Tetragonal CaSn2ZnSe4 from first principles

CaSn2ZnSe4 was built from MgSn2ZnO4 (P4mm; itself made from SnO by substitution) by replacing Mg by Cu, then replacing Cu by Ca, then replacing O by Se.

How was it computed?
rev-vdW-DF2: plane-wave DFT (VASP), gave the structure

Computing times, on virtual CPUs of a shared server
Method | k-points | One run
rev-vdW-DF2 (VASP) | 8×8×4 | 3.2 min on 6 CPUs
One run is the wall time to compute the 8-atom cell from scratch, at fixed geometry with those k-points, plus any analysis of its bands, orbitals and charges, which differs between methods.

The cell's proportions changed by 24% as it relaxed. A machine-learned potential finds that this structure, once disturbed, distorts and gains at least 164 meV per atom. The density of states is a broadened average over interpolated bands, and can be 20% or more from the value at the Fermi level itself.

What does the calculation predict?
Formation energy (eV/atom): rev-vdW-DF2 gives −0.667
Volume per atom (Å³): rev-vdW-DF2 gives 25.94
Density of states at E_F (states/eV per atom): rev-vdW-DF2 gives 0.23

It has no band gap in rev-vdW-DF2, and the states at the Fermi level are mainly Se p.

Where are the atoms?
The crystal is tetragonal (P4mm). Its primitive cell in extended XYZ format, in Å:
8
Lattice="5.1151 0 0 0 5.1151 0 0 0 7.9328" pbc="T T T"
Se 2.558 0 7.494
Se 0 2.558 7.494
Se 2.558 0 3.805
Se 0 2.558 3.805
Ca 0 0 5.308
Zn 2.558 2.558 7.922
Sn 0 0 1.111
Sn 2.558 2.558 2.726